Relaxed structures: InAl5P3Sb3

In InAl5P3Sb3, every Al atom was replaced by B or Ga. Each began in the structure of InAl5P3Sb3, and the atoms and the lattice relaxed within its symmetry.

InAl5P3Sb3 (P3m1), relaxed in r2SCAN-L (VASP):
{"group": "P3m1", "cell": {"a": 4.14, "c": 20.565}, "sites": [["Al", "1a", 0, 0, 0.5074], ["Al", "1b", "1/3", "2/3", 0.1815], ["Al", "1b", "1/3", "2/3", 0.6546], ["Al", "1c", "2/3", "1/3", 0.3289], ["Al", "1c", "2/3", "1/3", 0.8333], ["In", "1a", 0, 0, 0.99], ["P", "1a", 0, 0, 0.8656], ["P", "1b", "1/3", "2/3", 0.5398], ["P", "1c", "2/3", "1/3", 0.2138], ["Sb", "1a", 0, 0, 0.3782], ["Sb", "1b", "1/3", "2/3", 0.0526], ["Sb", "1c", "2/3", "1/3", 0.7041]]}

InB5P3Sb3 (P3m1), relaxed in PBEsol (VASP):
{"group": "P3m1", "cell": {"a": 3.356, "c": 20.485}, "sites": [["B", "1a", 0, 0, 0.5071], ["B", "1b", "1/3", "2/3", 0.2261], ["B", "1b", "1/3", "2/3", 0.6302], ["B", "1c", "2/3", "1/3", 0.3491], ["B", "1c", "2/3", "1/3", 0.7896], ["In", "1a", 0, 0, 0.9515], ["P", "1a", 0, 0, 0.8183], ["P", "1b", "1/3", "2/3", 0.5369], ["P", "1c", "2/3", "1/3", 0.2553], ["Sb", "1a", 0, 0, 0.3956], ["Sb", "1b", "1/3", "2/3", 0.1127], ["Sb", "1c", "2/3", "1/3", 0.6776]]}

InB5P3Sb3 (P3m1), relaxed in r2SCAN-L (VASP):
{"group": "P3m1", "cell": {"a": 3.378, "c": 20.898}, "sites": [["B", "1a", 0, 0, 0.5071], ["B", "1b", "1/3", "2/3", 0.2311], ["B", "1b", "1/3", "2/3", 0.6285], ["B", "1c", "2/3", "1/3", 0.3526], ["B", "1c", "2/3", "1/3", 0.7846], ["In", "1a", 0, 0, 0.9442], ["P", "1a", 0, 0, 0.8131], ["P", "1b", "1/3", "2/3", 0.5368], ["P", "1c", "2/3", "1/3", 0.2604], ["Sb", "1a", 0, 0, 0.3974], ["Sb", "1b", "1/3", "2/3", 0.12], ["Sb", "1c", "2/3", "1/3", 0.6742]]}

InGa5P3Sb3 (P3m1), relaxed in PBEsol (VASP):
{"group": "P3m1", "cell": {"a": 4.124, "c": 20.467}, "sites": [["Ga", "1a", 0, 0, 0.5074], ["Ga", "1b", "1/3", "2/3", 0.1822], ["Ga", "1b", "1/3", "2/3", 0.6551], ["Ga", "1c", "2/3", "1/3", 0.3297], ["Ga", "1c", "2/3", "1/3", 0.8325], ["In", "1a", 0, 0, 0.9889], ["P", "1a", 0, 0, 0.8656], ["P", "1b", "1/3", "2/3", 0.5401], ["P", "1c", "2/3", "1/3", 0.2145], ["Sb", "1a", 0, 0, 0.3779], ["Sb", "1b", "1/3", "2/3", 0.0527], ["Sb", "1c", "2/3", "1/3", 0.7033]]}

InGa5P3Sb3 (P3m1), relaxed in r2SCAN-L (VASP):
{"group": "P3m1", "cell": {"a": 4.149, "c": 20.533}, "sites": [["Ga", "1a", 0, 0, 0.5073], ["Ga", "1b", "1/3", "2/3", 0.1824], ["Ga", "1b", "1/3", "2/3", 0.655], ["Ga", "1c", "2/3", "1/3", 0.3299], ["Ga", "1c", "2/3", "1/3", 0.8323], ["In", "1a", 0, 0, 0.9893], ["P", "1a", 0, 0, 0.8655], ["P", "1b", "1/3", "2/3", 0.5402], ["P", "1c", "2/3", "1/3", 0.2148], ["Sb", "1a", 0, 0, 0.3777], ["Sb", "1b", "1/3", "2/3", 0.0528], ["Sb", "1c", "2/3", "1/3", 0.7029]]}

InGa5P3Sb3 (P3m1), held on the lattice of InAl5P3Sb3, relaxed in r2SCAN (VASP):
{"group": "P3m1", "cell": {"a": 4.149, "c": 20.583}, "sites": [["Ga", "1a", 0, 0, 0.5069], ["Ga", "1b", "1/3", "2/3", 0.1818], ["Ga", "1b", "1/3", "2/3", 0.6552], ["Ga", "1c", "2/3", "1/3", 0.3298], ["Ga", "1c", "2/3", "1/3", 0.8324], ["In", "1a", 0, 0, 0.9896], ["P", "1a", 0, 0, 0.8661], ["P", "1b", "1/3", "2/3", 0.5404], ["P", "1c", "2/3", "1/3", 0.2148], ["Sb", "1a", 0, 0, 0.3775], ["Sb", "1b", "1/3", "2/3", 0.0525], ["Sb", "1c", "2/3", "1/3", 0.7031]]}

InGa5P3Sb3 (P3m1), held on the lattice of InAl5P3Sb3, relaxed in PBEsol (VASP):
{"group": "P3m1", "cell": {"a": 4.137, "c": 20.541}, "sites": [["Ga", "1a", 0, 0, 0.5073], ["Ga", "1b", "1/3", "2/3", 0.1821], ["Ga", "1b", "1/3", "2/3", 0.6551], ["Ga", "1c", "2/3", "1/3", 0.3297], ["Ga", "1c", "2/3", "1/3", 0.8325], ["In", "1a", 0, 0, 0.989], ["P", "1a", 0, 0, 0.8658], ["P", "1b", "1/3", "2/3", 0.5403], ["P", "1c", "2/3", "1/3", 0.2146], ["Sb", "1a", 0, 0, 0.3778], ["Sb", "1b", "1/3", "2/3", 0.0526], ["Sb", "1c", "2/3", "1/3", 0.7033]]}

InGa5P3Sb3 (P3m1), held on the lattice of InAl5P3Sb3, relaxed in r2SCAN-L (VASP):
{"group": "P3m1", "cell": {"a": 4.14, "c": 20.564}, "sites": [["Ga", "1a", 0, 0, 0.5072], ["Ga", "1b", "1/3", "2/3", 0.1823], ["Ga", "1b", "1/3", "2/3", 0.6549], ["Ga", "1c", "2/3", "1/3", 0.3298], ["Ga", "1c", "2/3", "1/3", 0.8322], ["In", "1a", 0, 0, 0.9892], ["P", "1a", 0, 0, 0.8656], ["P", "1b", "1/3", "2/3", 0.5402], ["P", "1c", "2/3", "1/3", 0.2148], ["Sb", "1a", 0, 0, 0.3777], ["Sb", "1b", "1/3", "2/3", 0.0529], ["Sb", "1c", "2/3", "1/3", 0.703]]}
